Relaxed structures: MoReS4

The amount of Bi in a sheet of strained MoReS4 was varied, by putting it in place of one Re atom in cells of 36 and 24 atoms. In each cell the atoms relaxed at a fixed lattice.

A sheet of MoReS4, under +1.6% of biaxial strain in its plane, relaxed in PBE (VASP):
6
Lattice="3.193 0 0 0 5.6515 0 0 0 16.2724" pbc="T T F"
S 1.597 0.944 6.547
S 0 3.769 6.66
Mo 0 0.099 8.136
Re 1.597 2.719 8.136
S 0 3.769 9.613
S 1.597 0.944 9.726

Bi substituting for Re in a sheet of MoReS4, under +1.6% of biaxial strain in its plane, 16.7% Bi, relaxed in PBE (VASP):
36
Lattice="9.5791 5.6515 0 -9.5791 5.6515 0 0 0 16.2724" pbc="T T F"
S -0.309 3.923 6.521
S 3.502 3.923 6.521
S -7.983 6.205 6.5
S -3.35 3.882 6.556
S 6.543 3.882 6.556
S 1.597 6.464 6.615
S -1.714 6.658 6.565
S 4.907 6.658 6.565
S 0.029 9.234 6.576
S 3.164 9.234 6.576
S -1.452 1.074 6.669
S -4.934 6.725 6.669
Bi 1.597 2.777 8.136
Re -1.839 2.982 8.136
Re 5.032 2.981 8.136
Mo -6.41 5.408 8.136
Mo -3.314 5.74 8.136
Mo -0.156 5.732 8.136
Mo 3.349 5.732 8.136
Mo 6.507 5.74 8.136
Re 1.597 8.301 8.136
Re -1.589 8.465 8.136
Re 4.782 8.465 8.136
Mo 0.024 11.059 8.136
S -1.452 1.074 9.603
S -4.934 6.725 9.603
S -3.35 3.882 9.717
S 6.543 3.882 9.717
S 1.597 6.464 9.657
S -1.714 6.658 9.708
S 4.907 6.658 9.708
S 0.029 9.234 9.696
S 3.164 9.234 9.696
S -0.309 3.923 9.751
S 3.502 3.923 9.751
S -7.983 6.205 9.772

Bi substituting for Re in a sheet of MoReS4, under +1.6% of biaxial strain in its plane, 25% Bi, relaxed in PBE (VASP):
24
Lattice="6.3861 5.6515 0 -6.3861 5.6515 0 0 0 16.2724" pbc="T T F"
S -0.257 3.943 6.486
S 3.45 3.943 6.486
S -4.79 6.298 6.473
S -3.235 3.686 6.583
S 1.597 6.562 6.601
S -1.689 6.668 6.605
S 4.882 6.668 6.605
S 0.042 9.337 6.583
Bi 1.597 2.844 8.136
Re -1.667 2.854 8.136
Mo -3.207 5.537 8.136
Mo -0.093 5.757 8.136
Mo 3.286 5.757 8.136
Re 1.597 8.402 8.136
Re -1.526 8.506 8.136
Mo 0.014 11.188 8.136
S -3.235 3.686 9.689
S 1.597 6.562 9.671
S -1.689 6.668 9.668
S 4.882 6.668 9.668
S 0.042 9.337 9.689
S -0.257 3.943 9.787
S 3.45 3.943 9.787
S -4.79 6.298 9.8
